Computed properties of HoFe3BC (P63/mmc)

This crystal was built from HoCo3B2 (P6/mmm) by replacing Co by Fe, then replacing 50% of the B by C in an ordered pattern.

PBEsol: plane-wave DFT (our DFT code), gave the structure
HSE06: hybrid DFT (our DFT code), at the PBEsol geometry
PET-OMat-S: machine-learned potential, relaxed for itself

Computing times, on virtual CPUs of a shared AMD EPYC server
Method | k-points | One run
PBEsol (our DFT code) | 7×7×5 | 66 s on 2 CPUs
mBEEF (VASP) | 7×7×5 | not given
r2SCAN (VASP) | 7×7×5 | not given
HSE06 (our DFT code) | 7×7×5 | 7.2 min on 12 CPUs
PET-OMat-S | n/a | under 1 s on 1 CPU
PBEsol+DMFT (w2dynamics) | 10×10×8 | not given
One run is the wall time to compute the 12-atom cell from scratch, at fixed geometry with those k-points, plus any analysis of its bands, orbitals and charges, which differs between methods. DMFT's k-points and times are for primitive cells, which can have fewer atoms, and one run covers its bands and all the iterations of its loop.

The formation energy's elemental references include diamond-cubic C. PBEsol: Without U the 4f levels lie too near the Fermi level. HSE06: An open 4f shell can settle in one of several states, which need not be the lowest. HSE06 tends to make a metal's bands too wide and its moments too large, so a GGA is often nearer to measurement. The density of states is a broadened average over interpolated bands, and can be 20% or more from the value at the Fermi level itself. The spins were started parallel, and another order may lie lower.

{"space_group": "P63/mmc (No. 194)", "abc_angstrom": [4.977, 4.977, 5.73], "angles": [90, 90, 120], "sites": [["C", "2d", 0.6667, 0.3333, 0.25], ["B", "2c", 0.3333, 0.6667, 0.25], ["Fe", "6g", 0, 0.5, 0], ["Ho", "2b", 0, 0, 0.25]]}

At 0 K, PET-OMat-S finds no imaginary vibration in a supercell of 48 atoms. Its PBEsol energy of mixing from HoFe3B2 and HoFe3C2 in the P6/mmm structure is +5 meV/atom.

Property | PBEsol | HSE06 | PET-OMat-S
Formation energy (eV/atom) | −0.307 | n/a | −0.242
Spin moment per atom (μB) | 1.04 | 1.66 | n/a
Volume per atom (Å³) | 10.24 | n/a | 10.56
Bulk modulus (GPa) | n/a | n/a | 219
Density of states within 0.4 eV of E_F (states/eV per atom) | 1.38 | 0.56 | n/a

It has no band gap in PBEsol, and the states at the Fermi level are mainly Fe d and Ho f. It has none in HSE06 either. r2SCAN in the program VASP disagrees on the formation energy, giving −0.041 eV/atom. Dynamical mean-field theory (PBEsol+DMFT in w2dynamics; U = 6.6 eV and J = 0.82 eV on Fe d; no 4f states) describes the paramagnet at 600 K. Such results depend on U and J. The paramagnet is a Fermi liquid. It has a mass enhancement of 1.7 and no large unscreened d moment.